Crystal record: La3IrCuNiAl3 (P-62m)

This crystal was derived from Y3IrNi2Al3 (P-62m) by replacing 50% of the Ni by Cu in an ordered pattern, then rearranging the Cu and Ni atoms into a pattern of space group P-62m, then replacing Y by La.

Method
Structure relaxed by r2SCAN in the program VASP. Also run on that structure: the hybrid HSE06 (VASP). Relaxed separately: PBEsol (VASP).

Computing times, on virtual CPUs of a shared Intel Xeon server
Method | k-points | One run
r2SCAN (VASP) | 5×5×4 | 5.7 min on 16 CPUs
PBEsol (VASP) | 5×5×4 | 2.8 min on 8 CPUs
HSE06 (VASP) | 6×6×4 | 97 min on 16 CPUs
One run is the wall time to compute the 18-atom cell from scratch, at fixed geometry with those k-points, plus any analysis of its bands, orbitals and charges, which differs between methods. HSE06 (VASP) takes its exact exchange from every second k-point along each axis.

The properties listed below are for a state with no moment on Ni. HSE06 tends to make a metal's bands too wide and its moments too large, so a GGA is often nearer to measurement. The density of states is a broadened average over interpolated bands, and can be 20% or more from the value at the Fermi level itself.

Structure
The crystal is hexagonal (P-62m). Its primitive cell in fractional coordinates:
a, b, c = 7.145, 7.145, 8.492 Å; α, β, γ = 90°, 90°, 120°
Al 0.7818 0.005 0.25
Al 0.7817 0.005 0.75
Al 0.2232 0.2257 0.25
Al 0.2233 0.2258 0.75
Al 0.0025 0.7843 0.25
Al 0.0025 0.7843 0.75
Cu 0.3358 0.6717 0.25
Cu 0.6692 0.3384 0.25
Ni 0.3358 0.6717 0.75
Ni 0.6692 0.3384 0.75
La 0.4288 0.005 0.9893
La 0.4288 0.005 0.5107
La 0.5762 0.5787 0.9893
La 0.5762 0.5787 0.5107
La 0.0025 0.4313 0.9893
La 0.0025 0.4313 0.5107
Ir 0.0025 0.005 0.0004
Ir 0.0025 0.005 0.4996

Properties
Formation energy (eV/atom): r2SCAN gives −0.610, PBEsol gives −0.562
Volume per atom (Å³): r2SCAN gives 20.86, PBEsol gives 20.15
Density of states within 0.4 eV of E_F (states/eV per atom): r2SCAN gives 0.66, HSE06 gives 0.55, PBEsol gives 0.69

It has no band gap in r2SCAN. It has none in HSE06 either.

Stability
At 0 K, the machine-learned potential PET-OMat-S finds no imaginary vibration at the zone centre.